Relaxed structures: NaCuO

One point defect at a time was put into NaCuO: O vacancy; Na vacancy; Cu interstitial. The perfect cell has 36 atoms. Its lattice was held, and the atoms relaxed.

A neutral O vacancy in NaCuO (I4/mmm), 36-atom cell, relaxed in PBE (VASP):
{"group": "Imm2", "cell": {"a": 8.903, "b": 14.239, "c": 8.903}, "sites": [["Cu", "4c", 0.1309, 0, 0.1451], ["Cu", "4c", 0.1482, 0, 0.8531], ["Cu", "8e", 0.1486, 0.334, 0.1473], ["Cu", "8e", 0.149, 0.334, 0.8513], ["Na", "2b", 0, 0.5, 0.3292], ["Na", "2b", 0, 0.5, 0.673], ["Na", "4c", 0.1826, 0, 0.5068], ["Na", "4d", 0, 0.1668, 0.6737], ["Na", "4d", 0, 0.168, 0.321], ["Na", "8e", 0.175, 0.334, 0.5009], ["O", "2a", 0, 0, 0.7061], ["O", "4c", 0.2078, 0.5, 0.5028], ["O", "4d", 0, 0.3333, 0.7064], ["O", "4d", 0, 0.3339, 0.2926], ["O", "8e", 0.2048, 0.1657, 0.4993]]}

A neutral Na vacancy in NaCuO (I4/mmm), 36-atom cell, spin-polarized, relaxed in PBE (VASP):
{"group": "Imm2", "cell": {"a": 8.903, "b": 14.239, "c": 8.903}, "sites": [["Cu", "4c", 0.1449, 0.5, 0.8576], ["Cu", "4c", 0.1453, 0.5, 0.1614], ["Cu", "8e", 0.1473, 0.173, 0.1464], ["Cu", "8e", 0.1485, 0.166, 0.8485], ["Na", "2a", 0, 0, 0.6517], ["Na", "4c", 0.1803, 0.5, 0.5096], ["Na", "4d", 0, 0.3322, 0.6725], ["Na", "4d", 0, 0.3376, 0.3313], ["Na", "8e", 0.1694, 0.1623, 0.4899], ["O", "2b", 0, 0.5, 0.3094], ["O", "2b", 0, 0.5, 0.7088], ["O", "4c", 0.2175, 0, 0.5097], ["O", "4d", 0, 0.1655, 0.7034], ["O", "4d", 0, 0.1798, 0.2888], ["O", "8e", 0.2082, 0.3328, 0.499]]}

A neutral Cu interstitial in NaCuO (I4/mmm), 36-atom cell, spin-polarized, relaxed in PBE (VASP):
{"group": "I4/mmm", "cell": {"a": 8.903, "c": 14.239}, "sites": [["Cu", "2a", 0, 0, 0], ["Cu", "8h", 0.1486, 0.1486, 0.5], ["Cu", "16m", 0.1458, 0.1458, 0.1568], ["Na", "8i", 0, 0.3336, 0], ["Na", "16n", 0, 0.3243, 0.3321], ["O", "8j", 0, 0.2934, 0.5], ["O", "16n", 0, 0.295, 0.1652]]}
